Crystal record: CoPtNiAl3 (C2/m)

The starting structure is that of NiAl (Pm-3m), with 1/3 of the Ni replaced by Co and 1/3 of the Ni replaced by Pt in one ordered arrangement.

How was it computed?
PBE: plane-wave DFT, gave the structure
MACE-MPA-0: machine-learned potential, relaxed for itself

Computing times, on virtual CPUs of a shared Intel Xeon (Granite Rapids) server
Method | k-points | One run
PBE | 6×6×5 | 62 s on 8 CPUs
MACE-MPA-0 | n/a | under 1 s on 1 CPU
One run is the wall time to compute the 12-atom cell from scratch, at fixed geometry with those k-points, plus any analysis of its bands, orbitals and charges, which differs between methods.

The density of states is a broadened average over interpolated bands, and can be 20% or more from the value at the Fermi level itself. The spins were started parallel, and another order may lie lower.

What does the calculation predict?
Property | PBE | MACE-MPA-0
Formation energy (eV/atom) | −0.702 | −0.715
Spin moment per atom (μB) | 0.09 | n/a
Volume per atom (Å³) | 12.92 | 12.84
Bulk modulus (GPa) | n/a | 182
Density of states within 0.4 eV of E_F (states/eV per atom) | 0.51 | n/a

It has no band gap in PBE. The force field EAM has no result, as it relaxes the parent to another structure.

What is known of its stability?
At 0 K, MACE-MPA-0 finds no imaginary vibration in a supercell of 48 atoms.

Where are the atoms?
{"space_group": "C2/m (No. 12)", "abc_angstrom": [8.202, 6.193, 6.464], "angles": [90, 109.18, 90], "sites": [["Al", "8j", 0.3374, 0.2483, 0.3496], ["Al", "4g", 0, 0.2517, 0], ["Co", "4i", 0.582, 0, 0.333], ["Ni", "4i", 0.0852, 0, 0.3273], ["Pt", "4i", 0.7504, 0, 0.0067]]}